Relaxed structures: Sc2N

In Sc2N, every Sc atom was replaced by Ga or In. Each began in the structure of Sc2N, and the atoms and the lattice relaxed within its symmetry.

Sc2N (P63mc), relaxed in r2SCAN+SOC (our DFT code):
{"group": "P6_3mc", "cell": {"a": 3.225, "c": 10.696}, "sites": [["N", "2b", "1/3", "2/3", 0.6106], ["Sc", "2a", 0, 0, 0.0003], ["Sc", "2b", "1/3", "2/3", 0.2283]]}

Sc2N (P63mc), relaxed in mBEEF (VASP):
{"group": "P6_3mc", "cell": {"a": 3.247, "c": 10.68}, "sites": [["N", "2b", "1/3", "2/3", 0.6098], ["Sc", "2a", 0, 0, 0.4992], ["Sc", "2b", "1/3", "2/3", 0.2302]]}

Sc2N (P63mc), relaxed in HSE12 (our DFT code):
{"group": "P6_3mc", "cell": {"a": 3.221, "c": 10.617}, "sites": [["N", "2b", "1/3", "2/3", 0.6089], ["Sc", "2a", 0, 0, 0.0005], ["Sc", "2b", "1/3", "2/3", 0.2298]]}

Ga2N (P63mc), unstable to distortion according to a learned potential, relaxed in r2SCAN (our DFT code):
{"group": "P6_3mc", "cell": {"a": 3.059, "c": 9.195}, "sites": [["Ga", "2a", 0, 0, 0.4764], ["Ga", "2b", "1/3", "2/3", 0.2448], ["N", "2b", "1/3", "2/3", 0.618]]}

Ga2N (P63mc), unstable to distortion according to a learned potential, relaxed in PBEsol (our DFT code):
{"group": "P6_3mc", "cell": {"a": 3.052, "c": 9.203}, "sites": [["Ga", "2a", 0, 0, 0.4765], ["Ga", "2b", "1/3", "2/3", 0.2449], ["N", "2b", "1/3", "2/3", 0.6178]]}

Ga2N (P63mc), unstable to distortion according to a learned potential, relaxed in LDA (Quantum ESPRESSO):
{"group": "P6_3mc", "cell": {"a": 3.024, "c": 9.099}, "sites": [["Ga", "2a", 0, 0, 0.4762], ["Ga", "2b", "1/3", "2/3", 0.2454], ["N", "2b", "1/3", "2/3", 0.6176]]}

Ga2N (P63mc), unstable to distortion according to a learned potential, relaxed in r2SCAN+SOC (our DFT code):
{"group": "P6_3mc", "cell": {"a": 3.059, "c": 9.195}, "sites": [["Ga", "2a", 0, 0, 0.4764], ["Ga", "2b", "1/3", "2/3", 0.2447], ["N", "2b", "1/3", "2/3", 0.6181]]}

Ga2N (P63mc), unstable to distortion according to a learned potential, relaxed in HSE06 (our DFT code):
{"group": "P6_3mc", "cell": {"a": 3.051, "c": 9.246}, "sites": [["Ga", "2a", 0, 0, 0.4768], ["Ga", "2b", "1/3", "2/3", 0.2437], ["N", "2b", "1/3", "2/3", 0.6187]]}

Ga2N (P63mc), unstable to distortion according to a learned potential, relaxed in HSE12 (our DFT code):
{"group": "P6_3mc", "cell": {"a": 3.042, "c": 9.224}, "sites": [["Ga", "2a", 0, 0, 0.4769], ["Ga", "2b", "1/3", "2/3", 0.2437], ["N", "2b", "1/3", "2/3", 0.6186]]}

In2N (P63mc), relaxed in LDA (Quantum ESPRESSO):
{"group": "P6_3mc", "cell": {"a": 3.342, "c": 10.193}, "sites": [["In", "2a", 0, 0, 0.4808], ["In", "2b", "1/3", "2/3", 0.2435], ["N", "2b", "1/3", "2/3", 0.6149]]}

In2N (P63mc), relaxed in r2SCAN+SOC (our DFT code):
{"group": "P6_3mc", "cell": {"a": 3.395, "c": 10.354}, "sites": [["In", "2a", 0, 0, 0.4815], ["In", "2b", "1/3", "2/3", 0.2429], ["N", "2b", "1/3", "2/3", 0.6148]]}

In2N (P63mc), relaxed in mBEEF (VASP):
{"group": "P6_3mc", "cell": {"a": 3.395, "c": 10.357}, "sites": [["In", "2a", 0, 0, 0.4811], ["In", "2b", "1/3", "2/3", 0.2435], ["N", "2b", "1/3", "2/3", 0.6146]]}

In2N (P63mc), relaxed in HSE06 (our DFT code):
{"group": "P6_3mc", "cell": {"a": 3.386, "c": 10.353}, "sites": [["In", "2a", 0, 0, 0.4817], ["In", "2b", "1/3", "2/3", 0.2427], ["N", "2b", "1/3", "2/3", 0.6149]]}

In2N (P63mc), relaxed in HSE12 (our DFT code):
{"group": "P6_3mc", "cell": {"a": 3.374, "c": 10.327}, "sites": [["In", "2a", 0, 0, 0.4815], ["In", "2b", "1/3", "2/3", 0.2427], ["N", "2b", "1/3", "2/3", 0.615]]}

In2N (P63mc), held on the lattice of Sc2N, relaxed in r2SCAN (our DFT code):
{"group": "P6_3mc", "cell": {"a": 3.225, "c": 10.698}, "sites": [["In", "2a", 0, 0, 0.4806], ["In", "2b", "1/3", "2/3", 0.2425], ["N", "2b", "1/3", "2/3", 0.6161]]}

In2N (P63mc), held on the lattice of Sc2N, relaxed in LDA (Quantum ESPRESSO):
{"group": "P6_3mc", "cell": {"a": 3.161, "c": 10.53}, "sites": [["In", "2a", 0, 0, 0.4798], ["In", "2b", "1/3", "2/3", 0.2435], ["N", "2b", "1/3", "2/3", 0.616]]}

In2N (P63mc), held on the lattice of Sc2N, relaxed in r2SCAN+SOC (our DFT code):
{"group": "P6_3mc", "cell": {"a": 3.225, "c": 10.696}, "sites": [["In", "2a", 0, 0, 0.4806], ["In", "2b", "1/3", "2/3", 0.2425], ["N", "2b", "1/3", "2/3", 0.6162]]}

In2N (P63mc), held on the lattice of Sc2N, relaxed in mBEEF (VASP):
{"group": "P6_3mc", "cell": {"a": 3.248, "c": 10.68}, "sites": [["In", "2a", 0, 0, 0.4807], ["In", "2b", "1/3", "2/3", 0.2425], ["N", "2b", "1/3", "2/3", 0.616]]}

In2N (P63mc), held on the lattice of Sc2N, relaxed in HSE06 (our DFT code):
{"group": "P6_3mc", "cell": {"a": 3.222, "c": 10.648}, "sites": [["In", "2a", 0, 0, 0.4805], ["In", "2b", "1/3", "2/3", 0.2426], ["N", "2b", "1/3", "2/3", 0.6161]]}

In2N (P63mc), held on the lattice of Sc2N, relaxed in HSE12 (our DFT code):
{"group": "P6_3mc", "cell": {"a": 3.221, "c": 10.617}, "sites": [["In", "2a", 0, 0, 0.4803], ["In", "2b", "1/3", "2/3", 0.2426], ["N", "2b", "1/3", "2/3", 0.6163]]}
